Computed properties of AlVAs2I2 (Amm2)

The starting structure is that of MoTe2 (P6_3/mmc), with Mo replaced by equal parts of Al and V and Te replaced by equal parts of As and I in one ordered arrangement.

Method
PBE+D3(BJ): plane-wave DFT (VASP), gave the structure
LDA: plane-wave DFT (GPAW), at the PBE+D3(BJ) geometry

Computing times, on virtual CPUs of a shared server
Method | k-points | One run
PBE+D3(BJ) (VASP) | 9×6×3 | not given
LDA (GPAW) | 9×6×3 | 3.3 min on 8 CPUs
One run is the wall time to compute the 12-atom cell from scratch, at fixed geometry with those k-points, plus any analysis of its bands, orbitals and charges, which differs between methods.

The density of states is a broadened average over interpolated bands, and can be 20% or more from the value at the Fermi level itself. The formation energy's elemental references include the I2 molecule. Bulk AlVAs2I2 was computed with one antiparallel order, which can lower its symmetry. At its relaxed geometry under PBE+D3(BJ), the parallel order ends about 255 meV per magnetic atom higher, and no other order was tried. The k-mesh alone can make changes of about 3% in the density of states, so its trend here is hardly resolved.

Structure
The crystal is orthorhombic (Amm2). Its 12-atom cell in JSON:
{"lattice_angstrom": [[0.0, 0.0, 3.8369], [0.0, -6.4411, 0.0], [12.1891, 0.0, 0.0]], "species": ["Al", "Al", "V", "V", "As", "As", "As", "As", "I", "I", "I", "I"], "fractional": [[0.0, 0.3323, 0.5], [0.5, 0.8323, 0.5], [0.0, 0.002, 0.0], [0.5, 0.502, 0.0], [0.0, 0.994, 0.3919], [0.0, 0.994, 0.6081], [0.5, 0.494, 0.3919], [0.5, 0.494, 0.6081], [0.0, 0.3388, 0.8545], [0.0, 0.3388, 0.1455], [0.5, 0.8389, 0.8545], [0.5, 0.8389, 0.1455]]}

Properties
Property | PBE+D3(BJ) | LDA
Formation energy (eV/atom) | −0.211 | n/a
Volume per atom (Å³) | 25.10 | n/a
Density of states within 0.4 eV of E_F (states/eV per atom) | 0.50 | 0.61

It has no band gap in PBE+D3(BJ), and the states at the Fermi level are mainly V d and As p.